Relaxed structures from a DFT study of Al on Ta's site in LiTaO3 (R3c)

They can include metastable forms and reference structures, such as a clean host or a free molecule. Learned potentials proposed many of the starting structures, and made any amorphous part.

A periodic cell (AlLi38O114Ta37, charge +3, atomic moments summing to 0.9 μB), relaxed in r2SCAN:
190
Lattice="7.706 10.3812 4.6005 12.8434 -1.483 -4.6005 -5.1374 11.8642 -4.6005" pbc="T T T"
O 6.073 10.525 -7.619
O 8.622 11.664 -7.467
Li 5.078 8.886 -7.093
O 8.259 8.992 -7.081
Li 10.472 8.799 -6.878
Li 7.723 13.473 -6.817
Al 7.375 10.878 -6.53
Ta 10.296 5.899 -6.199
Ta 2.593 10.346 -6.201
Ta 10.285 14.824 -6.179
O 7.574 8.386 -6.044
O 7.014 9.395 -5.315
O 4.288 10.16 -5.255
O 12.199 3.028 -5.225
O 9.268 4.622 -5.222
O 6.81 5.711 -5.211
O 11.932 5.73 -5.213
O 4.614 7.522 -5.25
O 9.7 7.504 -5.214
O 1.611 9.052 -5.194
O 11.692 9.139 -5.236
O -0.922 10.159 -5.217
O 1.924 11.877 -5.215
O 12.19 11.932 -5.219
O 7.044 11.986 -5.245
O 4.135 13.48 -5.21
O 9.29 13.52 -5.211
O 6.791 14.641 -5.222
O 11.935 14.615 -5.221
O 9.649 16.367 -5.218
O 11.864 17.946 -5.204
Li 10.277 2.989 -4.577
Li 12.932 7.345 -4.555
Li 2.588 7.357 -4.608
Li -0.031 11.837 -4.581
Li 5.174 11.856 -4.551
Li 12.751 16.276 -4.589
Li 7.725 16.274 -4.548
Li 7.883 7.171 -4.384
Li 10.379 12.072 -4.418
Ta 15.327 17.574 -4.103
Ta 10.216 0.051 -3.933
Ta 7.695 4.394 -3.862
Ta 12.825 4.438 -3.857
Ta 0.03 8.868 -3.89
Ta -2.596 13.345 -3.869
Ta 2.556 13.266 -3.922
Ta 7.687 13.297 -3.902
Ta 12.873 13.358 -3.884
Ta 10.277 17.751 -3.863
Ta 10.402 8.727 -3.755
Ta 5.03 8.902 -3.829
O 6.188 7.617 -2.997
O 8.644 8.693 -3.005
O 5.8 10.423 -2.954
O 10.888 10.403 -2.98
O 8.743 11.998 -2.961
O 1.018 16.451 -2.952
O 13.759 17.595 -2.962
O 8.601 -0.202 -2.933
O 5.767 1.511 -2.92
O 10.931 1.51 -2.917
O 3.579 3.12 -2.927
O 8.714 3.092 -2.92
O 13.854 3.134 -2.908
O 6.062 4.224 -2.901
O 11.183 4.22 -2.917
O 3.225 5.998 -2.942
O 8.354 5.954 -2.922
O 13.497 5.964 -2.901
O 1.018 7.555 -2.906
O -1.632 8.648 -2.94
O 13.733 8.649 -2.929
O 3.467 8.72 -2.889
O 0.602 10.412 -2.893
O 16.04 10.413 -2.924
O -1.603 12.011 -2.906
O 3.555 11.989 -2.914
O 13.844 12.007 -2.929
O 0.909 13.131 -2.917
O 6.055 13.117 -2.912
O 11.224 13.129 -2.92
O 16.318 13.132 -2.927
O 3.252 14.822 -2.935
O -1.932 14.878 -2.924
O 8.333 14.867 -2.933
O 13.523 14.886 -2.921
O 6.129 16.459 -2.904
O 11.298 16.463 -2.901
O 16.393 16.535 -2.896
O 3.482 17.572 -2.924
O 8.633 17.581 -2.92
O 10.914 19.321 -2.926
O 11.286 7.434 -2.839
Li 7.682 1.47 -2.289
Li -0.013 5.917 -2.286
Li 5.151 5.927 -2.272
Li 15.433 5.906 -2.273
Li 7.718 10.368 -2.296
Li 12.838 10.363 -2.268
Li -0.016 14.837 -2.288
Li 5.195 14.788 -2.279
Li 10.263 14.81 -2.266
Li 7.687 19.252 -2.261
Li 10.237 5.832 -2.2
Li 2.514 10.382 -2.199
Li 15.44 14.825 -2.227
Ta 2.618 16.173 -1.69
Ta 5.12 2.941 -1.564
Ta 10.279 2.939 -1.56
Ta -0.006 2.983 -1.589
Ta 7.709 7.415 -1.582
Ta 17.975 7.405 -1.579
Ta 5.136 11.847 -1.577
Ta 10.275 11.85 -1.571
Ta -0.007 11.901 -1.593
Ta 15.38 11.853 -1.598
Ta 7.716 16.273 -1.59
Ta 12.885 16.294 -1.575
Ta 5.148 20.779 -1.574
Ta 2.546 7.355 -1.542
Ta 12.919 7.373 -1.508
O 19.511 10.566 -0.659
O 1.849 17.755 -0.651
O 1.88 0.018 -0.575
O 4.106 1.624 -0.609
O 1.626 2.74 -0.607
O 6.778 2.725 -0.618
O 4.493 4.483 -0.617
O 9.63 4.488 -0.629
O 1.574 6.054 -0.594
O 6.702 6.104 -0.648
O 11.877 6.069 -0.569
O 4.228 7.194 -0.636
O 9.355 7.202 -0.63
O 14.551 7.216 -0.599
O 1.934 8.917 -0.614
O 7.072 8.939 -0.633
O 12.204 8.907 -0.608
O 17.325 8.944 -0.648
O 4.121 10.532 -0.612
O 9.276 10.523 -0.631
O 14.408 10.525 -0.616
O 1.602 11.616 -0.605
O 6.782 11.643 -0.624
O 11.925 11.611 -0.639
O 17.048 11.683 -0.643
O 4.487 13.381 -0.624
O 9.648 13.378 -0.625
O 14.757 13.383 -0.619
O 1.575 14.96 -0.642
O 6.69 14.986 -0.617
O 11.863 15.011 -0.609
O 4.203 16.117 -0.622
O 9.37 16.077 -0.635
O 7.1 17.836 -0.631
O 1.658 20.565 -0.57
O 4.126 19.466 -0.546
Li 7.692 4.44 -0.076
Li 5.137 8.888 0.035
Li 15.432 8.891 0.03
Li 2.564 13.304 0.039
Li 7.7 13.349 0.025
Li 12.825 13.321 0.048
Li 5.194 17.793 0.02
Li 2.567 4.416 0.055
Li 10.27 8.88 0.063
Ta 5.13 5.921 0.718
Ta 10.287 5.912 0.73
Ta 2.563 10.355 0.736
Ta 7.712 10.388 0.717
Ta 12.851 10.356 0.727
Ta 5.115 14.812 0.708
Ta 10.28 14.829 0.719
O 3.501 5.725 1.684
O 10.885 7.446 1.708
O 5.789 7.452 1.677
O 3.575 9.039 1.691
O 13.849 9.038 1.702
O 8.715 9.059 1.679
O 6.076 10.155 1.688
O 11.193 10.164 1.698
O 8.353 11.912 1.678
O 6.141 13.516 1.666
O 8.635 14.628 1.676
O 5.758 16.359 1.684
Li 7.715 7.417 2.026
Li 5.144 11.855 2.301
Li 10.269 11.88 2.298
Li 7.627 10.435 4.384

A periodic cell (AlLi16O48Ta15, charge +2), relaxed in r2SCAN:
80
Lattice="5.1374 -8.8982 0 -5.1374 -8.8982 0 -5.1374 -2.9661 -9.201" pbc="T T T"
Li -7.691 -16.109 -9.137
Li -5.15 -11.909 -9.122
Ta -2.753 -10.093 -8.738
Ta -5.251 -6.128 -8.617
Ta -5.149 -14.856 -8.486
Ta -7.768 -10.42 -8.44
O -1.705 -15.107 -7.568
O -4.169 -16.167 -7.49
O -6.814 -15.042 -7.538
O -4.519 -13.308 -7.537
O -6.687 -11.701 -7.51
O -4.172 -10.583 -7.543
O -7.07 -8.886 -7.502
O -1.939 -8.884 -7.505
O -4.157 -7.247 -7.527
O -4.238 -19.54 -7.434
O -4.807 -4.404 -7.401
Li -2.74 -13.571 -6.873
Li -0.072 -8.909 -6.917
Li -5.131 -8.926 -6.818
Li -2.517 -4.421 -6.751
O -0.845 -12.752 -6.743
Ta -2.56 -16.373 -6.199
Ta -5.112 -11.867 -6.204
Ta -2.571 -7.382 -6.173
Al 0.347 -11.483 -5.943
O -0.708 -13.055 -5.266
O -3.383 -12.093 -5.318
O -3.121 -14.75 -5.246
O -6.085 -13.172 -5.202
O -5.721 -10.332 -5.231
O -0.633 -10.265 -5.189
O -3.568 -8.713 -5.206
O -6.076 -7.629 -5.187
O -0.931 -7.589 -5.207
O -3.2 -5.835 -5.248
O -3.326 -3.07 -5.174
O -3.545 -17.614 -5.142
Li -5.123 -14.835 -4.726
Li -2.526 -10.385 -4.682
Li -5.092 -5.971 -4.575
Li -7.597 -10.328 -4.495
Ta -2.657 -13.305 -3.869
Ta -5.103 -8.918 -3.881
Ta -0.06 -8.935 -3.902
Ta -2.612 -4.345 -3.908
Li -2.536 -16.317 -3.017
O -1.544 -14.615 -2.991
O -1.634 -18.036 -2.926
O -4.247 -13.493 -2.939
O 0.924 -13.544 -2.911
O -1.924 -11.801 -2.927
O -4.129 -10.234 -2.904
O -1.671 -9.062 -2.877
O -4.524 -7.366 -2.899
O 0.667 -7.327 -2.938
O -1.618 -5.795 -2.946
O 0.986 -10.161 -2.844
O -1.917 -2.916 -2.85
Li -2.661 -7.428 -2.253
Li -0.037 -2.908 -2.305
Li -0.004 -11.849 -2.238
Ta -0.16 -6.031 -1.743
Ta -0.025 -14.831 -1.585
Ta -2.557 -10.371 -1.585
Ta 2.548 -10.355 -1.55
O -0.739 -4.435 -0.682
O -0.669 -13.296 -0.63
O 1.546 -11.701 -0.609
O -0.936 -10.6 -0.614
O -3.214 -8.841 -0.603
O -1.003 -7.26 -0.609
O -3.533 -6.165 -0.593
O 1.575 -5.907 -0.642
O -0.939 -1.683 -0.582
O -1.012 -16.145 -0.544
O -3.619 -11.623 -0.539
O 1.99 -8.85 -0.474
Li -5.11 -8.905 -0.167
Li 2.475 -13.375 0

A periodic cell (AlLi16O48Ta15, charge +3, net moment 1 μB), relaxed in HSE06:
80
Lattice="5.1374 -8.8982 0 -5.1374 -8.8982 0 -5.1374 -2.9661 -9.201" pbc="T T T"
Li -2.634 -16.357 -9.133
Li -7.645 -16.26 -9.132
Li -5.131 -11.891 -9.117
Ta -5.21 -6.142 -8.69
Ta -5.106 -14.811 -8.506
Ta -2.592 -10.342 -8.497
Ta -7.724 -10.376 -8.417
O -6.721 -15.061 -7.489
O -1.612 -15.015 -7.548
O -4.553 -13.288 -7.452
O -1.638 -11.693 -7.549
O -4.22 -10.577 -7.498
O -1.92 -8.855 -7.479
O -7.059 -8.819 -7.494
O -4.113 -7.168 -7.481
O -4.205 -19.422 -7.44
O -4.099 -16.039 -7.433
O -6.744 -11.675 -7.418
Li -2.644 -13.356 -7.067
O -4.585 -4.307 -7.018
Li -5.081 -17.615 -6.861
Li -7.483 -13.426 -6.853
Li -5.114 -8.865 -6.854
Al -0.296 -11.327 -6.51
Ta -2.466 -16.288 -6.165
Ta -5.118 -11.789 -6.16
Ta -2.55 -7.417 -6.178
O -0.106 -13.766 -5.999
Li -5.049 -14.799 -5.464
O -0.62 -12.812 -5.262
O -3.527 -17.516 -5.168
O -3.036 -14.656 -5.249
O -6.195 -13.111 -5.19
O -3.493 -12.068 -5.161
O -5.755 -10.29 -5.178
O -0.628 -10.229 -5.211
O -3.537 -8.7 -5.181
O -5.999 -7.6 -5.175
O -0.9 -7.563 -5.202
O -3.101 -5.807 -5.194
Li -2.526 -10.383 -4.532
Li -2.449 -19.021 -4.404
Li -4.943 -6.113 -4.333
Ta -5.075 -8.896 -3.851
Ta -0.017 -8.916 -3.932
Ta -2.732 -13.344 -3.763
Ta -2.392 -4.635 -3.721
O 0.982 -13.561 -2.968
O 1.059 -10.204 -2.954
O -1.962 -2.935 -2.965
O -1.582 -18.022 -2.882
O -1.522 -14.585 -2.95
O -1.939 -11.81 -2.906
O -4.094 -10.192 -2.87
O -1.597 -9.096 -2.865
O -4.482 -7.355 -2.873
O -4.275 -13.52 -2.804
O 0.729 -7.408 -2.841
O -1.569 -5.912 -2.755
Li -2.443 -16.327 -2.362
Li 0.02 -11.871 -2.394
Li -5.184 -11.771 -2.424
Li -2.613 -7.504 -2.157
Ta 0.015 -14.791 -1.556
Ta -2.516 -10.363 -1.556
Ta 2.541 -10.368 -1.58
Ta 0.077 -6.152 -1.574
O -1.03 -16.097 -0.648
O -0.611 -13.269 -0.605
O 1.595 -11.692 -0.593
O -0.897 -10.565 -0.587
O 1.94 -8.85 -0.606
O -3.19 -8.84 -0.574
O -3.507 -6.147 -0.572
O 1.663 -6.069 -0.554
O -0.69 -4.5 -0.603
O -0.905 -1.721 -0.626
O -3.554 -11.629 -0.519
O -0.968 -7.294 -0.515
Li -5.171 -8.867 -0.412

A periodic cell (AlLi16O48Ta15, charge +2), relaxed in HSE06:
80
Lattice="5.1374 -8.8982 0 -5.1374 -8.8982 0 -5.1374 -2.9661 -9.201" pbc="T T T"
Li -2.664 -16.351 -9.182
Li -5.139 -11.904 -9.13
Li -2.541 -7.412 -9.123
Ta -5.197 -6.121 -8.571
Ta -5.151 -14.824 -8.485
Ta -2.565 -10.386 -8.473
Ta -7.737 -10.354 -8.431
O -4.236 -19.318 -7.504
O -4.079 -16.058 -7.487
O -6.764 -15.083 -7.509
O -4.55 -13.278 -7.515
O -1.533 -11.67 -7.499
O -4.192 -10.611 -7.486
O -1.914 -8.864 -7.52
O -7.072 -8.807 -7.508
O -4.142 -7.301 -7.506
O -1.576 -14.955 -7.432
O -6.728 -11.644 -7.445
O -4.364 -4.478 -7.427
Li -2.621 -13.312 -7.033
Li -5.122 -17.58 -6.904
Li -7.567 -13.38 -6.901
Li -5.146 -8.927 -6.84
Al -0.138 -11.319 -6.431
Ta -5.141 -11.852 -6.171
Ta -2.579 -7.462 -6.179
Ta -2.527 -16.289 -6.149
O 0.254 -13.188 -6.09
O -3.91 -3.433 -5.454
O -3.564 -17.55 -5.176
O -3.096 -14.704 -5.173
O -6.202 -13.15 -5.211
O -3.462 -12.125 -5.201
O -5.753 -10.337 -5.19
O -3.555 -8.758 -5.185
O -6.04 -7.638 -5.189
O -0.92 -7.625 -5.23
O -3.156 -5.942 -5.18
O -0.699 -10.303 -5.145
Li -5.149 -14.886 -4.743
Li -2.564 -10.425 -4.554
Li -5.032 -6.088 -4.468
Li -2.486 -19.077 -4.422
Ta -5.11 -8.916 -3.854
Ta -0.067 -8.946 -3.91
Ta -2.556 -4.56 -3.837
Ta -2.798 -13.338 -3.729
O -1.578 -14.587 -2.957
O 0.889 -13.577 -2.96
O -2.045 -2.909 -3.016
O -1.624 -18.032 -2.904
O -1.959 -11.829 -2.919
O -4.139 -10.222 -2.867
O 1.002 -10.176 -2.912
O -1.649 -9.093 -2.853
O -4.518 -7.367 -2.909
O 0.613 -7.33 -2.912
O -4.348 -13.482 -2.805
O -1.617 -5.788 -2.838
Li -2.536 -16.334 -2.329
Li -0.016 -11.864 -2.336
Li -0.128 -2.873 -2.305
Li -2.634 -7.447 -2.215
Ta -0.02 -14.821 -1.573
Ta 2.533 -10.388 -1.569
Ta -2.58 -10.361 -1.539
Ta 0.002 -6.089 -1.55
O -1.045 -16.138 -0.659
O -0.631 -13.306 -0.598
O 1.552 -11.708 -0.619
O -0.942 -10.592 -0.596
O -3.222 -8.856 -0.557
O 1.939 -8.876 -0.583
O -1.014 -7.299 -0.559
O -3.513 -6.154 -0.627
O 1.621 -6.138 -0.587
O -0.706 -4.485 -0.564
O -0.945 -1.763 -0.631
O -3.587 -11.66 -0.523
Li -0.054 -17.818 -0.105

A periodic cell (AlLi16O48Ta15, charge +1, net moment 1 μB), relaxed in HSE06:
80
Lattice="5.1374 -8.8982 0 -5.1374 -8.8982 0 -5.1374 -2.9661 -9.201" pbc="T T T"
Li -5.134 -11.92 -9.168
Li -7.658 -7.395 -9.196
Li -2.587 -7.406 -9.146
Ta -5.15 -14.849 -8.479
Ta -7.729 -10.372 -8.457
Ta -2.591 -10.39 -8.472
Ta -5.121 -5.857 -8.483
O -4.588 -4.276 -7.595
O -4.232 -19.409 -7.549
O -4.117 -16.089 -7.475
O -6.79 -15.041 -7.527
O -1.631 -15.009 -7.544
O -4.563 -13.281 -7.523
O -1.65 -11.698 -7.475
O -4.238 -10.6 -7.512
O -7.056 -8.833 -7.516
O -1.97 -8.846 -7.526
O -4.131 -7.179 -7.499
O -6.772 -11.688 -7.438
Li -7.761 -13.39 -7.024
Li -2.667 -13.361 -7.012
Li -5.147 -17.731 -6.873
Li -5.122 -8.875 -6.884
Al -0.12 -11.576 -6.58
Ta -2.496 -16.3 -6.202
Ta -5.166 -11.861 -6.18
Ta -2.582 -7.416 -6.188
O -0.572 -10.271 -5.321
O -3.526 -17.525 -5.186
O -2.996 -14.662 -5.248
O -6.219 -13.133 -5.185
O -0.088 -12.873 -5.156
O -3.487 -12.112 -5.217
O -5.765 -10.328 -5.21
O -3.561 -8.73 -5.212
O -6.017 -7.624 -5.221
O -0.93 -7.596 -5.245
O -3.187 -5.875 -5.196
O 1.105 -12.313 -5.12
Li -2.49 -10.415 -4.683
Li 0.01 -6.04 -4.56
Li -2.481 -19.073 -4.437
Li -5.06 -6.048 -4.441
Ta -0.042 -8.964 -3.981
Ta -5.109 -8.92 -3.869
Ta -2.742 -13.344 -3.777
Ta -2.52 -4.581 -3.784
O -1.914 -11.825 -2.974
O 1.015 -10.207 -2.957
O -2.012 -2.921 -2.993
O -1.636 -18.019 -2.936
O -1.552 -14.597 -2.944
O 0.959 -13.601 -2.852
O -4.311 -13.534 -2.892
O -4.141 -10.226 -2.897
O -1.646 -9.134 -2.948
O -4.518 -7.376 -2.903
O 0.592 -7.341 -2.948
O -1.593 -5.849 -2.837
Li 2.537 -7.435 -2.354
Li 0.006 -11.881 -2.299
Li -2.602 -7.498 -2.24
Li -0.086 -2.942 -2.201
Ta -2.546 -10.382 -1.603
Ta 2.522 -10.38 -1.593
Ta -0.009 -14.844 -1.543
Ta -0.003 -6.028 -1.506
O -0.943 -1.736 -0.693
O -1.018 -16.165 -0.612
O -0.642 -13.32 -0.586
O -3.559 -11.677 -0.616
O 1.553 -11.692 -0.615
O -0.921 -10.613 -0.635
O 1.919 -8.86 -0.621
O -3.16 -8.847 -0.633
O -3.496 -6.153 -0.603
O 1.665 -6.144 -0.621
O -0.607 -4.439 -0.621
O -0.983 -7.302 -0.545
Li -5.12 -8.943 -0.134

A periodic cell (AlLi16O48Ta15), relaxed in HSE06:
80
Lattice="5.1374 -8.8982 0 -5.1374 -8.8982 0 -5.1374 -2.9661 -9.201" pbc="T T T"
Li -5.141 -11.889 -9.165
Li -5.121 -3.025 -9.198
Li -2.599 -7.433 -9.15
Ta -5.155 -14.845 -8.485
Ta -2.562 -10.411 -8.456
Ta -5.105 -5.872 -8.493
Ta -7.746 -10.389 -8.441
O -1.623 -15.036 -7.569
O -4.555 -4.327 -7.622
O -4.199 -19.482 -7.472
O -4.123 -16.096 -7.474
O -6.785 -15.035 -7.513
O -4.538 -13.3 -7.505
O -6.732 -11.689 -7.467
O -1.599 -11.689 -7.457
O -4.222 -10.606 -7.506
O -1.95 -8.857 -7.527
O -7.056 -8.843 -7.514
O -4.12 -7.212 -7.518
Li -2.615 -13.367 -6.993
Li -5.118 -8.881 -6.887
Li -0.003 -8.893 -6.863
Li -2.661 -4.458 -6.914
Al -0.082 -11.688 -6.436
Ta -2.5 -16.301 -6.216
Ta -5.15 -11.861 -6.18
Ta -2.575 -7.425 -6.193
O -2.955 -14.657 -5.265
O -0.587 -10.255 -5.286
O -3.524 -17.523 -5.185
O -6.255 -13.11 -5.215
O -3.48 -12.101 -5.215
O -5.759 -10.336 -5.204
O -3.551 -8.743 -5.214
O -6.016 -7.637 -5.233
O -0.924 -7.583 -5.244
O -3.193 -5.926 -5.184
O -0.315 -13.006 -5.137
O 1.047 -12.361 -5.07
Li -2.493 -10.408 -4.676
Li -5.105 -5.985 -4.561
Li -0.016 -5.987 -4.522
Li -2.5 -19.093 -4.426
Ta -0.051 -8.953 -3.983
Ta -5.108 -8.907 -3.87
Ta -2.646 -13.328 -3.809
Ta -2.597 -4.529 -3.834
O 0.591 -7.322 -2.955
O -2.029 -2.897 -3.012
O -1.633 -18.008 -2.934
O -1.556 -14.618 -2.91
O -4.225 -13.541 -2.924
O -1.906 -11.799 -2.947
O -4.137 -10.215 -2.895
O 1.009 -10.17 -2.937
O -1.644 -9.107 -2.927
O -4.513 -7.376 -2.896
O -1.592 -5.773 -2.881
O 0.961 -13.607 -2.795
Li 0.025 -11.87 -2.509
Li 2.523 -7.429 -2.323
Li -2.579 -7.45 -2.244
Li -0.067 -2.959 -2.225
Ta -2.544 -10.373 -1.594
Ta 2.53 -10.385 -1.588
Ta -0.017 -14.849 -1.536
Ta 0 -6.014 -1.533
O -0.601 -4.421 -0.66
O -0.939 -1.731 -0.692
O -1.009 -16.185 -0.593
O -0.654 -13.339 -0.558
O -3.547 -11.689 -0.632
O 1.562 -11.692 -0.611
O -0.928 -10.593 -0.609
O 1.927 -8.871 -0.602
O -3.175 -8.846 -0.615
O -1 -7.274 -0.574
O -3.516 -6.161 -0.569
O 1.65 -6.166 -0.617
Li -2.511 -4.437 -0.008

A periodic cell (AlLi16O48Ta15, charge -2), relaxed in HSE06:
80
Lattice="5.1374 -8.8982 0 -5.1374 -8.8982 0 -5.1374 -2.9661 -9.201" pbc="T T T"
Li -7.647 -7.428 -9.199
Li 0.001 -11.861 -8.994
Ta -5.138 -14.832 -8.47
Ta -7.744 -10.392 -8.459
Ta -2.542 -10.411 -8.457
Ta -5.125 -5.893 -8.46
O -4.169 -19.562 -7.471
O -4.151 -16.148 -7.503
O -1.645 -15.063 -7.532
O -6.771 -15.021 -7.506
O -4.484 -13.311 -7.511
O -6.68 -11.69 -7.528
O -1.518 -11.627 -7.471
O -4.201 -10.598 -7.516
O -7.076 -8.853 -7.519
O -1.942 -8.833 -7.539
O -4.129 -7.239 -7.513
O -4.577 -4.403 -7.472
Li -5.137 -8.899 -6.915
Li -2.434 -13.302 -6.844
Li -0.018 -9.028 -6.844
Li -2.672 -4.372 -6.841
Ta -2.571 -16.313 -6.186
Ta -5.134 -11.873 -6.186
Al 0.002 -11.865 -6.202
Ta -2.565 -7.417 -6.185
O -3.541 -17.618 -5.203
O -3.193 -14.788 -5.23
O -6.14 -13.169 -5.227
O -1.037 -13.111 -5.222
O -3.52 -12.052 -5.199
O -5.772 -10.333 -5.225
O -0.555 -10.345 -5.216
O -3.566 -8.733 -5.219
O -6.063 -7.621 -5.218
O -0.935 -7.636 -5.226
O -3.204 -5.915 -5.209
O -3.541 -3.241 -5.215
Li -0.013 -14.754 -4.651
Li -2.495 -10.403 -4.639
Li 2.514 -10.433 -4.649
Li 0.004 -5.932 -4.504
Ta -2.478 -13.327 -3.947
Ta -0.027 -8.986 -3.945
Ta -5.139 -8.9 -3.881
Ta -2.63 -4.381 -3.943
O -1.628 -17.992 -2.904
O -1.539 -14.663 -2.924
O -4.169 -13.582 -2.941
O 0.934 -13.564 -2.891
O -1.937 -11.816 -2.892
O -4.149 -10.209 -2.902
O 1.012 -10.207 -2.888
O -1.654 -9.128 -2.925
O -4.49 -7.384 -2.908
O 0.602 -7.392 -2.942
O -1.564 -5.722 -2.941
O -1.934 -2.897 -2.929
Li 0.001 -11.867 -2.292
Li -2.515 -7.375 -2.274
Li 2.508 -7.39 -2.271
Li 0.013 -3.031 -2.277
Ta -0.002 -14.841 -1.585
Ta -2.569 -10.374 -1.586
Ta 2.578 -10.388 -1.584
Ta 0 -5.933 -1.639
O -0.994 -16.143 -0.605
O -0.628 -13.304 -0.616
O -3.562 -11.676 -0.594
O 1.572 -11.692 -0.611
O -0.932 -10.59 -0.608
O -3.204 -8.859 -0.607
O 1.952 -8.869 -0.597
O -1.03 -7.225 -0.641
O 1.636 -6.181 -0.639
O -3.518 -6.146 -0.591
O -0.599 -4.394 -0.639
O -0.931 -1.69 -0.604
Li -0.012 -8.848 0.001
Li 2.537 -4.493 -0.001

A periodic cell (AlLi16O48Ta15, charge -1, net moment 1 μB), relaxed in HSE06:
80
Lattice="5.1374 -8.8982 0 -5.1374 -8.8982 0 -5.1374 -2.9661 -9.201" pbc="T T T"
Li -5.136 -11.86 -9.184
Li -2.608 -7.469 -9.189
Li -0.011 -11.877 -9.034
Ta -5.158 -14.846 -8.478
Ta -7.74 -10.392 -8.463
Ta -2.539 -10.417 -8.452
Ta -5.112 -5.887 -8.461
O -4.185 -19.521 -7.493
O -4.138 -16.127 -7.494
O -6.777 -15.024 -7.505
O -1.636 -15.034 -7.532
O -4.509 -13.301 -7.531
O -6.694 -11.684 -7.506
O -1.523 -11.65 -7.455
O -4.196 -10.604 -7.507
O -7.07 -8.847 -7.524
O -1.944 -8.836 -7.542
O -4.129 -7.235 -7.51
O -4.567 -4.379 -7.489
Li -2.578 -13.314 -7.018
Li -5.121 -8.903 -6.908
Li -0.026 -8.981 -6.848
Li -2.666 -4.388 -6.835
Al 0.075 -11.787 -6.282
Ta -2.542 -16.317 -6.202
Ta -5.134 -11.879 -6.186
Ta -2.574 -7.424 -6.183
O -3.533 -17.583 -5.195
O -3.094 -14.727 -5.247
O -6.128 -13.173 -5.212
O -0.863 -13.114 -5.184
O -3.48 -12.084 -5.224
O -5.765 -10.345 -5.219
O -0.532 -10.344 -5.226
O -3.561 -8.743 -5.216
O -6.046 -7.636 -5.228
O -0.932 -7.642 -5.237
O -3.195 -5.917 -5.202
O -3.535 -3.23 -5.226
Li -2.473 -10.423 -4.682
Li 2.518 -10.426 -4.641
Li -5.101 -5.962 -4.591
Li -0.046 -5.974 -4.517
Ta -2.624 -13.342 -3.851
Ta -0.027 -8.981 -3.946
Ta -5.142 -8.919 -3.88
Ta -2.636 -4.384 -3.94
O 0.594 -7.357 -2.956
O -1.629 -17.997 -2.907
O -1.576 -14.644 -2.913
O 0.912 -13.562 -2.905
O -4.214 -13.534 -2.911
O -1.915 -11.824 -2.932
O -4.148 -10.219 -2.9
O 1.012 -10.193 -2.887
O -1.652 -9.126 -2.929
O -4.51 -7.375 -2.922
O -1.575 -5.72 -2.92
O -1.943 -2.902 -2.926
Li 0.004 -11.858 -2.272
Li -2.548 -7.385 -2.316
Li 2.499 -7.404 -2.265
Li -0.042 -2.991 -2.22
Ta -0.003 -14.845 -1.585
Ta -2.568 -10.371 -1.595
Ta 2.568 -10.39 -1.585
Ta -0.043 -5.976 -1.59
O -0.999 -16.144 -0.607
O -0.632 -13.312 -0.609
O -3.562 -11.686 -0.61
O 1.565 -11.692 -0.612
O -0.934 -10.603 -0.623
O -3.197 -8.866 -0.606
O 1.956 -8.872 -0.588
O -1.026 -7.267 -0.622
O -3.513 -6.153 -0.603
O 1.619 -6.186 -0.637
O -0.607 -4.412 -0.619
O -0.927 -1.704 -0.618
Li -2.523 -4.442 -0.008

A periodic cell (AlLi16O48Ta15, charge +4), relaxed in HSE06:
80
Lattice="5.1374 -8.8982 0 -5.1374 -8.8982 0 -5.1374 -2.9661 -9.201" pbc="T T T"
Li -2.686 -16.402 -9.187
Li -7.603 -16.287 -9.132
Li -5.135 -11.881 -9.109
Ta -5.133 -6.151 -8.761
Ta -5.095 -14.785 -8.518
Ta -2.604 -10.345 -8.492
Ta -7.722 -10.36 -8.402
O -6.682 -15.08 -7.475
O -4.574 -13.264 -7.455
O -1.636 -11.691 -7.531
O -4.222 -10.574 -7.483
O -1.916 -8.86 -7.47
O -7.059 -8.762 -7.504
O -4.104 -7.165 -7.492
O -4.2 -19.387 -7.416
O -4.017 -15.987 -7.441
O -1.466 -14.826 -7.379
O -6.758 -11.654 -7.391
O -4.563 -4.324 -7.147
Li -2.702 -13.288 -7.007
Li -5.062 -17.573 -6.913
Li -5.117 -8.856 -6.86
Li -7.423 -13.44 -6.835
Al -0.307 -11.288 -6.518
O -0.097 -13.854 -6.219
Ta -2.547 -7.431 -6.178
Ta -2.484 -16.307 -6.117
Ta -5.127 -11.778 -6.146
Li -5.073 -14.802 -5.471
O -0.606 -12.98 -5.426
O -3.063 -14.674 -5.21
O -6.2 -13.109 -5.184
O -3.49 -12.088 -5.159
O -5.757 -10.28 -5.166
O -0.619 -10.289 -5.15
O -3.536 -8.698 -5.172
O -5.998 -7.583 -5.16
O -0.893 -7.588 -5.201
O -3.12 -5.794 -5.218
O -3.52 -17.53 -5.147
Li -2.537 -10.411 -4.536
Li -2.441 -19.046 -4.386
Li -4.971 -6.104 -4.315
Ta -0.022 -8.927 -3.915
Ta -5.069 -8.888 -3.848
Ta -2.768 -13.351 -3.735
Ta -2.413 -4.635 -3.735
O 0.962 -13.557 -2.987
O -1.984 -2.937 -2.973
O -1.574 -18.03 -2.869
O -1.546 -14.581 -2.932
O -1.947 -11.819 -2.914
O -4.092 -10.183 -2.859
O 1.056 -10.195 -2.929
O -1.608 -9.087 -2.85
O -4.49 -7.35 -2.866
O -4.306 -13.509 -2.767
O 0.714 -7.41 -2.829
O -1.585 -5.904 -2.752
Li -5.208 -11.749 -2.493
Li -2.45 -16.337 -2.36
Li 0.012 -11.882 -2.42
Li -2.634 -7.484 -2.149
Ta -0.004 -14.793 -1.554
Ta 2.546 -10.372 -1.571
Ta -2.502 -10.339 -1.572
Ta 0.061 -6.163 -1.571
O -1.043 -16.091 -0.64
O -0.59 -13.262 -0.596
O 1.623 -11.702 -0.577
O -0.887 -10.562 -0.59
O 1.949 -8.856 -0.589
O -3.522 -6.17 -0.573
O -0.727 -4.505 -0.567
O -0.891 -1.739 -0.624
O -3.532 -11.666 -0.532
Li -5.169 -8.863 -0.457
O -3.183 -8.86 -0.543
O -0.982 -7.288 -0.5
O 1.644 -6.071 -0.54
